Relaxed structures: V2Ru3Fe3

In V2Ru3Fe3, one Fe atom in 12 (next to 1 Fe, 7 Ru and 6 V) was replaced by Cu or Os. All runs used one cell of 32 atoms, in which the atoms and the lattice relaxed.

V2Ru3Fe3 (R3m), spin-polarized, relaxed in r2SCAN (doubtful):
{"group": "R3m", "cell": {"a": 4.185, "c": 20.479}, "sites": [["Fe", "3a", 0, 0, 0.1231], ["Fe", "3a", 0, 0, 0.2461], ["Fe", "3a", 0, 0, 0.7499], ["Ru", "3a", 0, 0, 0.3741], ["Ru", "3a", 0, 0, 0.6238], ["Ru", "3a", 0, 0, 0.8728], ["V", "3a", 0, 0, 0.4976], ["V", "3a", 0, 0, 0.9991]]}

Cu substituting for Fe (next to 1 Fe, 7 Ru and 6 V) in V2Ru3Fe3 (R3m), 1 in 12, spin-polarized, relaxed in PBEsol:
{"group": "R3m", "cell": {"a": 8.266, "c": 20.266}, "sites": [["Cu", "3a", 0, 0, 0.7561], ["Fe", "3a", 0, 0, 0.2489], ["Fe", "3a", 0, 0, 0.8796], ["Fe", "9b", 0.0002, 0.5001, 0.7549], ["Fe", "9b", 0.001, 0.5005, 0.877], ["Fe", "9b", 0.1669, 0.3339, 0.5825], ["Ru", "3a", 0, 0, 0.1269], ["Ru", "3a", 0, 0, 0.3755], ["Ru", "3a", 0, 0, 0.626], ["Ru", "9b", 0.0037, 0.5018, 0.1268], ["Ru", "9b", 0.1674, 0.3347, 0.9599], ["Ru", "9b", 0.1681, 0.3362, 0.7089], ["V", "3a", 0, 0, 0.5031], ["V", "3a", 0, 0, 0.9994], ["V", "9b", 0.0052, 0.5026, 0.5024], ["V", "9b", 0.1683, 0.3366, 0.3338]]}

Cu substituting for Fe (next to 1 Fe, 7 Ru and 6 V) in V2Ru3Fe3 (R3m), 1 in 12, spin-polarized, relaxed in r2SCAN (doubtful):
{"group": "R3m", "cell": {"a": 8.365, "c": 20.508}, "sites": [["Cu", "3a", 0, 0, 0.245], ["Fe", "3a", 0, 0, 0.1218], ["Fe", "3a", 0, 0, 0.7499], ["Fe", "9b", 0.0001, 0.5001, 0.2462], ["Fe", "9b", 0.001, 0.5005, 0.7498], ["Fe", "9b", 0.1674, 0.3347, 0.4565], ["Ru", "3a", 0, 0, 0.3748], ["Ru", "3a", 0, 0, 0.6245], ["Ru", "3a", 0, 0, 0.8728], ["Ru", "9b", 0.0012, 0.5006, 0.3743], ["Ru", "9b", 0.0026, 0.5013, 0.6244], ["Ru", "9b", 0.1684, 0.3367, 0.2059], ["V", "3a", 0, 0, 0.4977], ["V", "3a", 0, 0, 0.9983], ["V", "9b", 0.0039, 0.502, 0.9979], ["V", "9b", 0.1689, 0.3378, 0.832]]}

Os substituting for Fe (next to 1 Fe, 7 Ru and 6 V) in V2Ru3Fe3 (R3m), 1 in 12, spin-polarized, relaxed in PBEsol:
{"group": "R3m", "cell": {"a": 8.278, "c": 20.357}, "sites": [["Fe", "3a", 0, 0, 0.2491], ["Fe", "3a", 0, 0, 0.8921], ["Fe", "9b", 0.001, 0.5005, 0.2468], ["Fe", "9b", 0.001, 0.5005, 0.8751], ["Fe", "9b", 0.0078, 0.5039, 0.7543], ["Os", "3a", 0, 0, 0.7716], ["Ru", "3a", 0, 0, 0.1297], ["Ru", "3a", 0, 0, 0.3749], ["Ru", "3a", 0, 0, 0.6299], ["Ru", "9b", 0.0022, 0.5011, 0.6268], ["Ru", "9b", 0.0068, 0.5034, 0.3744], ["Ru", "9b", 0.0177, 0.5089, 0.1216], ["V", "3a", 0, 0, 0.0072], ["V", "3a", 0, 0, 0.5065], ["V", "9b", 0.0034, 0.5017, 0.9952], ["V", "9b", 0.0198, 0.5099, 0.5033]]}

Os substituting for Fe (next to 1 Fe, 7 Ru and 6 V) in V2Ru3Fe3 (R3m), 1 in 12, spin-polarized, relaxed in r2SCAN (doubtful):
{"group": "R3m", "cell": {"a": 8.407, "c": 20.486}, "sites": [["Fe", "3a", 0, 0, 0.1212], ["Fe", "3a", 0, 0, 0.7498], ["Fe", "9b", 0.1671, 0.3341, 0.0834], ["Fe", "9b", 0.1671, 0.3342, 0.5797], ["Fe", "9b", 0.1672, 0.3344, 0.4566], ["Os", "3a", 0, 0, 0.2427], ["Ru", "3a", 0, 0, 0.3744], ["Ru", "3a", 0, 0, 0.6239], ["Ru", "3a", 0, 0, 0.8727], ["Ru", "9b", 0.0023, 0.5012, 0.6243], ["Ru", "9b", 0.1667, 0.3333, 0.7075], ["Ru", "9b", 0.1707, 0.3413, 0.2066], ["V", "3a", 0, 0, 0.4966], ["V", "3a", 0, 0, 0.9991], ["V", "9b", 0.1673, 0.3346, 0.3327], ["V", "9b", 0.1676, 0.3352, 0.8312]]}
